Trigonal PbSi4Ge5 from first principles

This crystal was built from SnSi4Ge5 (R3m; itself made from SiGe by substitution) by replacing Sn by Pb.

How was it computed?
Structure relaxed by PBEsol in the program VASP. Relaxed separately: the machine-learned potential PET-OMat-S.

Computing times, on virtual CPUs of a shared server
Method | k-points | One run
PBEsol (VASP) | 9×9×2 | 3.6 min on 2 CPUs
TPSS (VASP) | 9×9×2 | 7.9 min on 2 CPUs
PET-OMat-S | n/a | under 1 s on 1 CPU
One run is the wall time to compute the 10-atom cell from scratch, at fixed geometry with those k-points, plus any analysis of its bands, orbitals and charges, which differs between methods.

The density of states is a broadened average over interpolated bands, and can be 20% or more from the value at the Fermi level itself.

Where are the atoms?
{"space_group": "R3m (No. 160, hexagonal axes)", "abc_angstrom": [3.997, 3.997, 49.816], "angles": [90, 90, 120], "sites": [["Si", "3a", 0, 0, 0.9986], ["Si", "3a", 0, 0, 0.3954], ["Si", "3a", 0, 0, 0.2045], ["Si", "3a", 0, 0, 0.6017], ["Ge", "3a", 0, 0, 0.3471], ["Ge", "3a", 0, 0, 0.7438], ["Ge", "3a", 0, 0, 0.1568], ["Ge", "3a", 0, 0, 0.5533], ["Ge", "3a", 0, 0, 0.9503], ["Pb", "3a", 0, 0, 0.7984]]}

What does the calculation predict?
Property | PBEsol | PET-OMat-S
Formation energy (eV/atom) | 0.127 | 0.130
Volume per atom (Å³) | 22.97 | 23.87
Bulk modulus (GPa) | n/a | 60
Density of states at E_F (states/eV per atom) | 0.13 | n/a

It has no band gap in PBEsol. The tight-binding model GFN1-xTB has no result, as it failed a test of convergence.

What is known of its stability?
At 0 K, PET-OMat-S finds a vibration that is very soft or unstable. In PBEsol it is unstable against its elements.